Relaxed structures: Sr2Pd3GaGe4

In Sr2Pd3GaGe4, one Sr atom in 6 was replaced by K or Ca. All runs used one cell of 30 atoms, in which the atoms and the lattice relaxed.

Sr2Pd3GaGe4 (C222), relaxed in PBEsol:
{"group": "C222", "cell": {"a": 6.07, "b": 6.083, "c": 10.556}, "sites": [["Ga", "2b", 0, 0.5, 0], ["Ge", "2c", 0, 0.5, 0.5], ["Ge", "2d", 0, 0, 0.5], ["Ge", "4k", 0.25, 0.25, 0.1378], ["Pd", "2a", 0, 0, 0], ["Pd", "4k", 0.25, 0.25, 0.374], ["Sr", "4k", 0.25, 0.25, 0.7477]]}

K substituting for Sr in Sr2Pd3GaGe4 (C222), 1 in 6, relaxed in PBEsol:
30
Lattice="4.2971 4.3107 0 -8.5974 4.3138 0 0 0 10.5466" pbc="T T T"
Ga 2.128 2.146 0.008
Ga -2.13 2.165 0.008
Ga -2.151 6.468 0.005
Ge 2.148 4.311 1.427
Ge -6.438 4.304 1.454
Ge -2.161 4.322 1.454
K -0.001 2.156 2.659
Sr -4.307 6.475 2.658
Sr 0.006 6.461 2.658
Pd -6.438 4.298 3.96
Pd -2.161 4.328 3.96
Pd 2.148 4.311 3.952
Ge -2.159 2.158 5.264
Ge -4.299 4.313 5.288
Ge -0.001 4.321 5.278
Ge -6.44 6.468 5.264
Ge -2.151 6.468 5.283
Ge -4.3 8.615 5.278
Pd -4.302 2.16 6.611
Pd -0.001 2.156 6.585
Pd -4.296 6.465 6.611
Sr -6.448 4.312 7.887
Sr -2.15 4.313 7.887
Sr 2.148 4.311 7.885
Ge -4.289 2.162 9.101
Ge -0.001 2.156 9.08
Ge -4.309 6.464 9.101
Pd -8.576 4.309 10.524
Pd -4.299 4.313 10.545
Pd -0.023 4.316 10.524

Ca substituting for Sr in Sr2Pd3GaGe4 (C222), 1 in 6, relaxed in PBEsol:
30
Lattice="4.2798 4.2791 0 -8.5475 4.267 0 0 0 10.5809" pbc="T T T"
Pd -0.021 0.019 0.02
Ga -2.125 2.12 0.009
Ga 2.129 2.155 0.009
Pd -4.272 4.271 0.001
Pd 0.025 4.256 0.02
Ga -2.132 6.411 0.002
Ge -6.427 4.288 1.459
Ge -2.116 4.254 1.459
Ge 2.142 4.277 1.487
Sr -4.274 2.135 2.668
Ca 0.002 2.138 2.665
Sr -4.269 6.407 2.668
Pd -6.43 4.289 3.94
Pd -2.114 4.253 3.94
Pd 2.142 4.277 3.949
Ge -0.003 0.018 5.285
Ge -2.118 2.132 5.283
Ge 2.122 2.143 5.283
Ge -4.272 4.271 5.273
Ge 0.007 4.257 5.285
Ge -2.132 6.411 5.274
Pd 0.002 2.138 6.649
Pd -4.273 6.412 6.618
Pd 0.009 6.41 6.618
Sr -6.406 4.267 7.913
Sr -2.138 4.275 7.913
Sr 2.142 4.277 7.909
Ge 0.002 2.138 9.125
Ge -4.274 6.417 9.124
Ge 0.01 6.404 9.124
